Computed properties of Nb4Pt (R-3m)

This crystal was modelled from V4Pt (R-3m) by replacing V by Nb.

The geometry is from r2SCAN (VASP, 500 eV cutoff) under symmetry constraints. Single-point runs followed with RPA@r2SCAN (VASP). Values from PBEsol (GPAW) and the machine-learned potential PET-MAD-S 1.6 follow a separate relaxation.

Computing times, on virtual CPUs of a shared Intel Xeon server
Method | k-points | One run
r2SCAN (VASP) | 11×11×11 | not given
r2SCAN (GPAW) | 11×11×11 | 7.5 min on 4 CPUs
PBEsol (GPAW) | 11×11×11 | 3.6 min on 2 CPUs
OFR2 (VASP) | 11×11×11 | not given
RPA@r2SCAN (VASP) | n/a | not given
PET-MAD-S 1.6 | n/a | under 1 s on 1 CPU
PBEsol+DMFT (w2dynamics) | 12×12×12 | not given
One run is the wall time to compute the 5-atom cell from scratch, at fixed geometry with those k-points, plus any analysis of its bands, orbitals and charges, which differs between methods. The RPA's time for a cell covers about twenty starts of its program, on the primitive cell and several k-meshes, which count as one run. DMFT's k-points and times are for primitive cells, which can have fewer atoms, and one run covers its bands and all the iterations of its loop.

The RPA's numerical error is about 5 meV per atom in a crystal with a clear gap and 15 in one without, or at times three times that, so it doesn't resolve smaller differences. The density of states is a broadened average over interpolated bands, and can be 20% or more from the value at the Fermi level itself.

The crystal is trigonal (R-3m). Its primitive cell in extended XYZ format, in Å:
5
Lattice="2.315 1.3365 4.6629 -2.315 1.3365 4.6629 0 -2.6731 4.6629" pbc="T T T"
Nb 0 0 2.797
Nb 0 0 11.192
Nb 0 0 5.63
Nb 0 0 8.359
Pt 0 0 0

Method | Formation energy (eV/atom) | Volume per atom (Å³) | Bulk modulus (GPa) | Density of states within 0.4 eV of E_F (states/eV per atom)
r2SCAN | −0.232 | 17.31 | n/a | 0.97
PBEsol | −0.203 | 16.88 | n/a | 1.02
RPA@r2SCAN | −0.223 | n/a | n/a | n/a
PET-MAD-S 1.6 | −0.211 | 17.51 | 159 | n/a

It has no band gap in r2SCAN, and the states at the Fermi level are mainly Nb d and Pt d. Dynamical mean-field theory (PBEsol+DMFT in w2dynamics; U = 3 eV and J = 0.48 eV on Nb d) describes the paramagnet at 600 K. Such results depend on U and J. The paramagnet is a Fermi liquid. It has a mass enhancement of 1.1 and no large unscreened d moment.

At 0 K, PET-MAD-S 1.6 finds no imaginary vibration in a supercell of 40 atoms.